Relaxed structures: LaY2Sc2

The outermost plane of Sc on both faces of a (101) film of LaY2Sc2 was replaced by Zr, Lu or Hf. The film has 35 atoms in its cell. They relaxed, at the in-plane lattice that an earlier step gave it.

A (101) film of LaY2Sc2, about 12 Å thick (on the ordered crystal's own axes), relaxed in PBEsol:
35
Lattice="9.1228 0 0 0 9.7833 0 0 0 24.0403" pbc="T T F"
Y 7.626 2.6 6.716
Sc 3.482 7.381 6.898
La 0.052 8.759 7.187
Sc 5.62 9.52 7.534
Y 1.132 5.299 7.649
Y 6.433 6.375 8.016
Sc 1.112 1.987 8.429
La 4.583 3.12 8.631
Sc 8.023 3.952 9.422
Y 2.992 9.34 9.398
Y 7.481 0.919 9.683
Sc 3.503 6.19 9.886
La 0.03 7.25 10.418
Sc 5.696 8.191 10.67
Y 1.663 3.854 10.934
Y 6.093 5.098 11.504
Sc 1.041 0.706 11.569
La 4.561 1.701 12.02
Sc 8.082 2.696 12.471
Y 3.03 8.087 12.536
Y 7.46 9.331 13.106
Sc 3.427 4.994 13.37
La 9.093 5.935 13.622
Sc 5.62 6.995 14.154
Y 1.642 2.483 14.358
Y 6.13 3.845 14.642
Sc 1.1 9.233 14.619
La 4.54 0.282 15.409
Sc 8.011 1.414 15.612
Y 2.69 6.81 16.024
Y 7.991 7.886 16.392
Sc 3.503 3.665 16.507
La 9.071 4.426 16.853
Sc 5.641 5.804 17.142
Y 1.497 0.802 17.324

A (101) film of LaY2Sc2, about 12 Å thick (on the ordered crystal's own axes), relaxed in r2SCAN:
35
Lattice="9.1228 0 0 0 9.7833 0 0 0 24.0403" pbc="T T F"
Y 7.672 2.717 6.528
Sc 3.476 7.431 6.678
La 0.092 8.757 7.008
Sc 5.616 9.587 7.347
Y 1.177 5.311 7.436
Y 6.42 6.444 7.783
Sc 1.14 2.031 8.313
La 4.599 3.148 8.475
Sc 8 4.073 9.319
Y 3.019 9.375 9.309
Y 7.518 0.974 9.543
Sc 3.515 6.202 9.743
La 0.088 7.28 10.396
Sc 5.759 8.221 10.555
Y 1.687 3.861 10.906
Y 6.033 5.136 11.527
Sc 1.055 0.697 11.576
La 4.561 1.701 12.02
Sc 8.068 2.705 12.464
Y 3.09 8.05 12.513
Y 7.436 9.324 13.134
Sc 3.364 4.964 13.485
La 9.035 5.905 13.644
Sc 5.608 6.983 14.297
Y 1.605 2.428 14.498
Y 6.104 3.81 14.731
Sc 1.123 9.112 14.721
La 4.524 0.253 15.565
Sc 7.983 1.371 15.727
Y 2.702 6.741 16.257
Y 7.946 7.874 16.604
Sc 3.507 3.598 16.693
La 9.031 4.428 17.032
Sc 5.647 5.754 17.363
Y 1.451 0.685 17.512

A (101) film of LaY2Sc2, about 12 Å thick (on the ordered crystal's own axes), with Zr for the outermost Sc, relaxed in PBEsol:
35
Lattice="9.1228 0 0 0 9.7833 0 0 0 23.6083" pbc="T T F"
Y 7.66 2.63 6.472
Zr 3.658 7.049 6.91
La 0.234 8.791 6.932
Sc 5.5 9.462 7.213
Y 1.181 5.346 7.445
Y 6.535 6.426 7.811
Sc 1.133 2.009 8.237
La 4.573 3.293 8.345
Y 2.987 9.316 9.14
Sc 8.081 3.946 9.196
Y 7.456 0.892 9.41
Sc 3.43 6.175 9.808
La 9.093 7.278 10.23
Sc 5.651 8.195 10.42
Y 1.677 3.812 10.799
Y 6.106 5.079 11.257
Sc 1.041 0.704 11.351
La 4.561 1.701 11.804
Sc 8.082 2.697 12.257
Y 3.017 8.106 12.351
Y 7.446 9.373 12.81
Sc 3.472 4.99 13.188
La 0.03 5.907 13.378
Sc 5.693 7.01 13.8
Y 1.667 2.51 14.198
Sc 1.042 9.239 14.413
Y 6.136 3.869 14.469
La 4.55 0.108 15.263
Sc 7.99 1.393 15.371
Y 2.588 6.759 15.797
Y 7.942 7.839 16.163
Sc 3.623 3.723 16.396
La 8.888 4.394 16.677
Zr 5.465 6.136 16.699
Y 1.463 0.772 17.136

A (101) film of LaY2Sc2, about 12 Å thick (on the ordered crystal's own axes), with Zr for the outermost Sc, relaxed in r2SCAN:
35
Lattice="9.1228 0 0 0 9.7833 0 0 0 23.6083" pbc="T T F"
Y 7.696 2.72 6.293
Zr 3.657 7.006 6.687
La 0.332 8.814 6.717
Sc 5.437 9.516 7.005
Y 1.182 5.368 7.254
Y 6.527 6.504 7.656
Sc 1.158 2.055 8.132
La 4.566 3.3 8.199
Y 3.016 9.343 9.041
Sc 8.062 4.004 9.095
Y 7.474 0.901 9.263
Sc 3.454 6.168 9.672
La 0.028 7.31 10.184
Sc 5.681 8.223 10.36
Y 1.678 3.832 10.781
Sc 1.066 0.713 11.348
Y 6.086 5.113 11.274
La 4.561 1.701 11.804
Sc 8.057 2.688 12.261
Y 3.037 8.072 12.335
Y 7.445 9.353 12.827
Sc 3.442 4.962 13.248
La 9.095 5.875 13.424
Sc 5.669 7.017 13.936
Y 1.649 2.501 14.346
Sc 1.061 9.181 14.513
Y 6.107 3.842 14.567
La 4.557 0.102 15.41
Sc 7.965 1.347 15.476
Y 2.596 6.681 15.952
Y 7.941 7.817 16.355
Sc 3.686 3.669 16.603
La 8.791 4.371 16.892
Zr 5.466 6.179 16.921
Y 1.427 0.682 17.316

A (101) film of LaY2Sc2, about 12 Å thick (on the ordered crystal's own axes), with Lu for the outermost Sc, relaxed in PBEsol:
35
Lattice="9.1228 0 0 0 9.7833 0 0 0 23.6083" pbc="T T F"
Y 7.627 2.6 6.501
Lu 3.477 7.367 6.557
La 0.037 8.759 6.966
Sc 5.646 9.54 7.334
Y 1.081 5.294 7.434
Y 6.453 6.374 7.807
Sc 1.119 1.985 8.206
La 4.588 3.112 8.414
Sc 8.014 3.941 9.219
Y 2.995 9.339 9.178
Y 7.494 0.916 9.475
Sc 3.503 6.189 9.653
La 0.035 7.249 10.201
Sc 5.698 8.19 10.457
Y 1.661 3.855 10.717
Y 6.089 5.102 11.294
Sc 1.045 0.709 11.351
La 4.561 1.701 11.804
Sc 8.077 2.692 12.258
Y 3.033 8.083 12.314
Y 7.461 9.33 12.892
Sc 3.424 4.995 13.151
La 9.088 5.936 13.407
Sc 5.62 6.996 13.955
Y 1.629 2.486 14.133
Y 6.127 3.846 14.43
Sc 1.109 9.244 14.389
La 4.535 0.29 15.194
Sc 8.004 1.416 15.403
Y 2.67 6.811 15.801
Y 8.042 7.891 16.175
Sc 3.477 3.645 16.274
La 9.085 4.426 16.643
Y 1.496 0.802 17.108
Lu 5.646 5.818 17.052

A (101) film of LaY2Sc2, about 12 Å thick (on the ordered crystal's own axes), with Lu for the outermost Sc, relaxed in r2SCAN:
35
Lattice="9.1228 0 0 0 9.7833 0 0 0 23.6083" pbc="T T F"
Y 7.669 2.715 6.311
Lu 3.481 7.416 6.34
La 0.072 8.763 6.782
Sc 5.647 9.606 7.149
Y 1.123 5.313 7.231
Y 6.449 6.445 7.579
Sc 1.144 2.028 8.089
La 4.597 3.14 8.257
Sc 7.986 4.06 9.123
Y 3.019 9.372 9.082
Y 7.529 0.974 9.336
Sc 3.521 6.198 9.505
La 0.093 7.279 10.176
Sc 5.76 8.227 10.339
Y 1.685 3.864 10.686
Y 6.028 5.146 11.317
Sc 1.061 0.699 11.356
La 4.561 1.701 11.804
Sc 8.062 2.702 12.253
Y 3.094 8.039 12.292
Y 7.438 9.321 12.923
Sc 3.363 4.958 13.27
La 9.03 5.906 13.432
Sc 5.602 6.987 14.104
Y 1.593 2.428 14.272
Y 6.104 3.813 14.526
Sc 1.137 9.125 14.485
La 4.526 0.262 15.352
Sc 7.978 1.373 15.519
Y 2.674 6.741 16.029
Y 7.999 7.872 16.377
Sc 3.476 3.579 16.459
La 9.051 4.422 16.826
Y 1.454 0.687 17.297
Lu 5.642 5.769 17.269

A (101) film of LaY2Sc2, about 12 Å thick (on the ordered crystal's own axes), with Hf for the outermost Sc, relaxed in PBEsol:
35
Lattice="9.1228 0 0 0 9.7833 0 0 0 23.6083" pbc="T T F"
Y 7.655 2.612 6.469
Hf 3.53 7.241 6.87
La 0.204 8.764 6.946
Sc 5.491 9.478 7.252
Y 1.2 5.329 7.42
Y 6.433 6.404 7.797
Sc 1.137 2.007 8.224
La 4.598 3.183 8.391
Sc 8.068 3.96 9.17
Y 2.983 9.334 9.187
Y 7.469 0.896 9.41
Sc 3.465 6.183 9.744
La 9.103 7.262 10.218
Sc 5.666 8.196 10.449
Y 1.67 3.83 10.766
Y 6.11 5.086 11.258
Sc 1.036 0.706 11.365
La 4.561 1.701 11.804
Sc 8.087 2.696 12.244
Y 3.013 8.099 12.351
Y 7.453 9.355 12.842
Sc 3.456 4.989 13.16
La 0.02 5.923 13.39
Sc 5.658 7.003 13.864
Y 1.653 2.506 14.199
Y 6.14 3.851 14.421
Sc 1.055 9.225 14.438
La 4.525 0.219 15.217
Sc 7.986 1.395 15.384
Y 2.689 6.781 15.811
Y 7.923 7.856 16.188
Sc 3.632 3.707 16.357
La 8.919 4.421 16.663
Hf 5.593 5.944 16.738
Y 1.468 0.789 17.139

A (101) film of LaY2Sc2, about 12 Å thick (on the ordered crystal's own axes), with Hf for the outermost Sc, relaxed in r2SCAN:
35
Lattice="9.1228 0 0 0 9.7833 0 0 0 23.6083" pbc="T T F"
Y 7.707 2.704 6.288
Hf 3.629 7.056 6.726
La 0.361 8.799 6.716
Sc 5.427 9.514 7.013
Y 1.183 5.355 7.252
Y 6.517 6.503 7.65
Sc 1.16 2.051 8.135
La 4.567 3.284 8.204
Sc 8.054 4.003 9.084
Y 3.021 9.346 9.063
Y 7.479 0.895 9.254
Sc 3.459 6.173 9.671
La 0.034 7.303 10.184
Sc 5.688 8.221 10.365
Y 1.674 3.835 10.774
Y 6.084 5.11 11.269
Sc 1.065 0.714 11.354
La 4.561 1.701 11.804
Sc 8.058 2.688 12.254
Y 3.039 8.075 12.339
Y 7.448 9.35 12.834
Sc 3.434 4.964 13.243
La 9.089 5.882 13.425
Sc 5.664 7.012 13.937
Y 1.644 2.507 14.354
Y 6.102 3.839 14.546
Sc 1.069 9.182 14.525
La 4.556 0.118 15.404
Sc 7.963 1.35 15.473
Y 2.606 6.682 15.959
Y 7.94 7.83 16.356
Sc 3.696 3.671 16.595
La 8.762 4.386 16.892
Hf 5.494 6.129 16.882
Y 1.416 0.698 17.32
